Relaxed structures: HfTiO4

One point defect at a time was put into HfTiO4: O vacancy (site 1 of 4); O vacancy (site 2 of 4); Hf-on-Ti antisite. The perfect cell has 24 atoms. Its lattice was held, and the atoms relaxed.

HfTiO4 (Pc), relaxed in PBE (Quantum ESPRESSO):
{"group": "Pc", "cell": {"a": 4.875, "b": 5.387, "c": 5.04, "beta": 94.8}, "sites": [["Hf", "2a", 0.2737, 0.2219, 0.7222], ["O", "2a", 0.0267, 0.1137, 0.3755], ["O", "2a", 0.4917, 0.4372, 0.4613], ["O", "2a", 0.4966, 0.081, 0.0587], ["O", "2a", 0.9539, 0.389, 0.8994], ["Ti", "2a", 0.7574, 0.3124, 0.2089]]}

A neutral O vacancy (site 1 of 4) in HfTiO4 (Pc), 24-atom cell, relaxed in PBE (Quantum ESPRESSO):
23
Lattice="4.6616 0 -4.829 4.8703 -5.3873 0.2067 -4.8703 -5.3873 -0.2067" pbc="T T T"
O 2.251 -5.822 -4.656
O 7.168 -5.806 -4.427
Ti 1.025 -7.073 -3.935
Hf 3.376 -9.571 -3.777
Hf 3.378 -4.194 -3.794
Ti 5.903 -7.053 -3.727
O -0.227 -5.924 -3.145
O 4.613 -6.014 -2.94
O 4.927 -3.245 -2.764
O 2.408 -7.778 -2.629
O 2.291 -2.355 -2.585
O 2.355 -4.957 -2.153
O 2.349 -10.337 -2.138
Hf -1.376 -6.574 -1.462
Ti 1.121 -9.099 -1.401
Ti 1.146 -3.71 -1.415
Hf 3.51 -6.593 -1.263
O -0.189 -4.789 -0.661
O 0.187 -2.124 -0.468
O 0.156 -7.532 -0.428
O 4.723 -4.791 -0.426
O -2.411 -3.023 -0.295
O 2.471 -3.02 -0.086

A neutral O vacancy (site 2 of 4) in HfTiO4 (Pc), 24-atom cell, relaxed in PBE (Quantum ESPRESSO):
23
Lattice="4.6616 0 -4.829 4.8703 -5.3873 0.2067 -4.8703 -5.3873 -0.2067" pbc="T T T"
O 2.25 -5.79 -4.607
O 7.061 -5.782 -4.514
Ti 1.038 -7.054 -3.892
Hf 3.371 -9.594 -3.764
Ti 5.877 -7.078 -3.723
Hf 3.366 -4.182 -3.73
O -0.3 -6.006 -3.159
O 4.555 -5.998 -2.955
O 0.12 -3.323 -3.025
O 5.002 -3.304 -2.825
O 2.374 -7.725 -2.58
O 2.404 -2.423 -2.624
O 2.329 -10.365 -2.134
Ti 1.121 -9.083 -1.408
Hf -1.409 -6.579 -1.431
Ti 1.119 -3.722 -1.397
Hf 3.516 -6.6 -1.223
O -0.172 -4.783 -0.64
O 0.201 -7.479 -0.493
O 0.274 -2.044 -0.533
O 4.695 -4.771 -0.441
O -2.39 -3.018 -0.297
O 2.492 -3.026 -0.085

A neutral Hf-on-Ti antisite in HfTiO4 (Pc), 24-atom cell, relaxed in PBE (Quantum ESPRESSO):
24
Lattice="4.6616 0 -4.829 4.8703 -5.3873 0.2067 -4.8703 -5.3873 -0.2067" pbc="T T T"
O 2.238 -5.814 -4.651
O 7.208 -5.751 -4.502
Ti 1.012 -7.057 -3.93
Hf 3.395 -9.572 -3.772
Hf 5.923 -7.048 -3.702
Hf 3.36 -4.211 -3.717
O -0.267 -5.992 -3.145
O 4.5 -5.9 -2.917
O 0.06 -3.278 -2.93
O 5.003 -3.297 -2.853
O 2.366 -7.752 -2.615
O 2.452 -2.429 -2.578
O 2.31 -10.398 -2.185
O 2.279 -4.982 -2.126
Ti 1.123 -9.095 -1.455
Hf -1.394 -6.575 -1.442
Ti 1.123 -3.735 -1.35
Hf 3.496 -6.59 -1.277
O -0.155 -4.803 -0.592
O 0.176 -7.509 -0.547
O 0.225 -2.07 -0.512
O 4.755 -4.75 -0.417
O -2.395 -3.047 -0.312
O 2.465 -3.03 -0.074
